Relaxed structures: MgCu2In

Films of MgCu2In with (110) faces were cut to different thicknesses. Each has the bulk's composition, and bare surfaces. The in-plane lattice was held at the bulk's, and all atoms relaxed.

MgCu2In (Fm-3m), relaxed in PBEsol:
{"group": "Fm-3m", "cell": {"a": 6.269}, "sites": [["Cu", "8c", 0.25, 0.25, 0.25], ["In", "4b", 0, 0, 0.5], ["Mg", "4a", 0, 0, 0]]}

The (110) surface of MgCu2In (Fm-3m), 4.4 Å film, relaxed in r2SCAN:
8
Lattice="4.4521 0 0 0 6.2962 0 0 0 15.2163" pbc="T T F"
Mg 2.226 3.148 6.21
In 2.226 0 6.301
Cu 0 1.449 6.798
Cu 0 4.848 6.798
Cu 2.226 1.7 8.419
Cu 2.226 4.597 8.419
In 0 3.148 8.915
Mg 0 0 9.007

The (110) surface of MgCu2In (Fm-3m), 4.4 Å film, relaxed in PBEsol:
8
Lattice="4.4325 0 0 0 6.2685 0 0 0 15.2163" pbc="T T F"
Mg 2.216 3.134 6.19
In 2.216 0 6.305
Cu 0 1.429 6.813
Cu 0 4.839 6.813
Cu 2.216 1.705 8.404
Cu 2.216 4.564 8.404
In 0 3.134 8.911
Mg 0 0 9.026

The (110) surface of MgCu2In (Fm-3m), 6.6 Å film, relaxed in r2SCAN:
12
Lattice="4.4521 0 0 0 6.2962 0 0 0 17.4327" pbc="T T F"
Mg 2.226 3.148 6.333
In 2.226 0 6.353
Cu 0 1.55 6.571
Cu 0 4.746 6.571
Mg 0 0 8.716
Cu 2.226 1.571 8.716
In 0 3.148 8.716
Cu 2.226 4.725 8.716
Cu 0 1.55 10.862
Cu 0 4.746 10.862
In 2.226 0 11.079
Mg 2.226 3.148 11.1

The (110) surface of MgCu2In (Fm-3m), 6.6 Å film, relaxed in PBEsol:
12
Lattice="4.4325 0 0 0 6.2685 0 0 0 17.4327" pbc="T T F"
Mg 2.216 3.134 6.324
In 2.216 0 6.374
Cu 0 1.546 6.577
Cu 0 4.722 6.577
Mg 0 0 8.716
Cu 2.216 1.575 8.716
In 0 3.134 8.716
Cu 2.216 4.693 8.716
Cu 0 1.546 10.856
Cu 0 4.722 10.856
In 2.216 0 11.058
Mg 2.216 3.134 11.109

The (110) surface of MgCu2In (Fm-3m), 8.9 Å film, relaxed in r2SCAN:
16
Lattice="4.4521 0 0 0 6.2962 0 0 0 19.649" pbc="T T F"
In 2.226 0 6.017
Mg 2.226 3.148 6.379
Cu 0 1.285 6.756
Cu 0 5.011 6.756
Cu 2.226 1.344 8.419
Cu 2.226 4.952 8.419
In 0 3.148 8.638
Mg 0 0 9.081
Mg 2.226 3.148 10.568
In 2.226 0 11.011
Cu 0 1.804 11.23
Cu 0 4.492 11.23
Cu 2.226 1.863 12.893
Cu 2.226 4.433 12.893
Mg 0 0 13.27
In 0 3.148 13.632

The (110) surface of MgCu2In (Fm-3m), 8.9 Å film, relaxed in PBEsol:
16
Lattice="4.4325 0 0 0 6.2685 0 0 0 19.649" pbc="T T F"
In 2.216 0 6.025
Mg 2.216 3.134 6.37
Cu 0 1.284 6.769
Cu 0 4.984 6.769
Cu 2.216 1.342 8.414
Cu 2.216 4.927 8.414
In 0 3.134 8.649
Mg 0 0 9.087
Mg 2.216 3.134 10.562
In 2.216 0 11
Cu 0 1.792 11.235
Cu 0 4.476 11.235
Cu 2.216 1.85 12.88
Cu 2.216 4.418 12.88
Mg 0 0 13.279
In 0 3.134 13.624

The (110) surface of MgCu2In (Fm-3m), 11.1 Å film, relaxed in r2SCAN:
20
Lattice="4.4521 0 0 0 6.2962 0 0 0 21.8653" pbc="T T F"
In 2.226 0 6.226
Mg 2.226 3.148 6.351
Cu 0 1.369 6.621
Cu 0 4.927 6.621
Cu 2.226 1.536 8.621
In 0 3.148 8.605
Cu 2.226 4.76 8.621
Mg 0 0 8.85
In 2.226 0 10.933
Cu 0 1.708 10.933
Mg 2.226 3.148 10.933
Cu 0 4.589 10.933
Mg 0 0 13.016
Cu 2.226 1.536 13.245
Cu 2.226 4.76 13.245
In 0 3.148 13.261
Cu 0 1.369 15.245
Cu 0 4.927 15.245
Mg 2.226 3.148 15.514
In 2.226 0 15.639

The (110) surface of MgCu2In (Fm-3m), 11.1 Å film, relaxed in PBEsol:
20
Lattice="4.4325 0 0 0 6.2685 0 0 0 21.8653" pbc="T T F"
In 2.216 0 6.252
Mg 2.216 3.134 6.344
Cu 0 1.371 6.634
Cu 0 4.897 6.634
Cu 2.216 1.534 8.622
In 0 3.134 8.617
Cu 2.216 4.735 8.622
Mg 0 0 8.856
In 2.216 0 10.933
Cu 0 1.699 10.933
Mg 2.216 3.134 10.933
Cu 0 4.569 10.933
Mg 0 0 13.01
Cu 2.216 1.534 13.243
In 0 3.134 13.248
Cu 2.216 4.735 13.243
Cu 0 1.371 15.231
Cu 0 4.897 15.231
Mg 2.216 3.134 15.521
In 2.216 0 15.613
